Computed properties of Y2Co2Zn (Immm)

The starting structure is a calculated one, made by putting other elements into a structure from the Materials Project or the Crystallography Open Database and relaxing it with the learned potential PET-OMat.

Our DFT code relaxed the cell in r2SCAN, with our DFT code's soft PAW datasets, plane waves to 500 eV, Gaussian smearing of 0.1 eV. That geometry also served for the hybrid HSE06 (our DFT code). A copy was also relaxed with PBEsol (our DFT code) and the machine-learned potential PET-OMat-S.

Computing times, on virtual CPUs of a shared AMD EPYC server
Method | k-points | One run
r2SCAN (our DFT code) | 12×12×12 | 3 min on 1 CPU
r2SCAN (VASP) | 12×12×12 | not given
PBEsol (our DFT code) | 12×12×12 | 85 s on 1 CPU
r2SCAN (our DFT code, second run) | 12×12×12 | 89 s on 1 CPU
HSE06 (our DFT code) | 11×11×11 | 72 s on 12 CPUs
HISS (our DFT code) | 11×11×11 | 61 s on 12 CPUs
PET-OMat-S | n/a | under 1 s on 1 CPU
One run is the wall time to compute the 5-atom cell from scratch, at fixed geometry with those k-points, plus any analysis of its bands, orbitals and charges, which differs between methods.

The properties listed below are for a state with no moment on Co. HSE06 tends to make a metal's bands too wide and its moments too large, so a GGA is often nearer to measurement. The density of states is a broadened average over interpolated bands, and can be 20% or more from the value at the Fermi level itself.

data_Y2Co2Zn
_symmetry_space_group_name_H-M 'Immm'
_symmetry_Int_Tables_number 71
_cell_length_a 4.096
_cell_length_b 5.406
_cell_length_c 8.155
_cell_angle_alpha 90
_cell_angle_beta 90
_cell_angle_gamma 90
loop_
_atom_site_label
_atom_site_fract_x
_atom_site_fract_y
_atom_site_fract_z
Co1 0 0.2942 0
Zn1 0.5 0 0
Y1 0 0 0.2898

Property | Method and value
Formation energy (eV/atom) | r2SCAN gives −0.162, PBEsol gives −0.283, PET-OMat-S gives −0.294
Volume per atom (Å³) | r2SCAN gives 18.06, PBEsol gives 17.51, PET-OMat-S gives 18.34
Bulk modulus (GPa) | PBEsol gives 101, PET-OMat-S gives 87
Density of states at E_F (states/eV per atom) | r2SCAN gives 0.61, HSE06 gives 0.41, PBEsol gives 0.72
Shear modulus (GPa) | PBEsol gives 39, PET-OMat-S gives 32
Debye temperature from elasticity (K) | PBEsol gives 307, PET-OMat-S gives 279
Highest phonon at Γ (cm⁻¹) | PBEsol gives 224, PET-OMat-S gives 209

It has no band gap in r2SCAN. It has none in HSE06 or HISS either.

At 0 K, PBEsol finds no imaginary vibration at the zone centre.